Relaxed structures: Pb2ZrTiO6

In Pb2ZrTiO6, every Pb atom was replaced by Ge or Ba. Each began in the structure of Pb2ZrTiO6, and the atoms and the lattice relaxed within its symmetry.

Ge2ZrTiO6 (I4mm), unstable to distortion according to a learned potential, relaxed in r2SCAN (VASP):
{"group": "I4mm", "cell": {"a": 5.419, "c": 9.13}, "sites": [["Ge", "4b", 0, 0.5, 0.3976], ["O", "2a", 0, 0, 0.0282], ["O", "2a", 0, 0, 0.4845], ["O", "8c", 0.2481, 0.2481, 0.2743], ["Ti", "2a", 0, 0, 0.2156], ["Zr", "2a", 0, 0, 0.6891]]}

Ba2ZrTiO6 (I4mm), held on the lattice of Pb2ZrTiO6, relaxed in r2SCAN (VASP):
{"group": "I4mm", "cell": {"a": 5.697, "c": 8.347}, "sites": [["Ba", "4b", 0, 0.5, 0.4835], ["O", "2a", 0, 0, 0.4722], ["O", "2a", 0, 0, 0.9842], ["O", "8c", 0.2422, 0.2422, 0.2289], ["Ti", "2a", 0, 0, 0.2359], ["Zr", "2a", 0, 0, 0.7349]]}
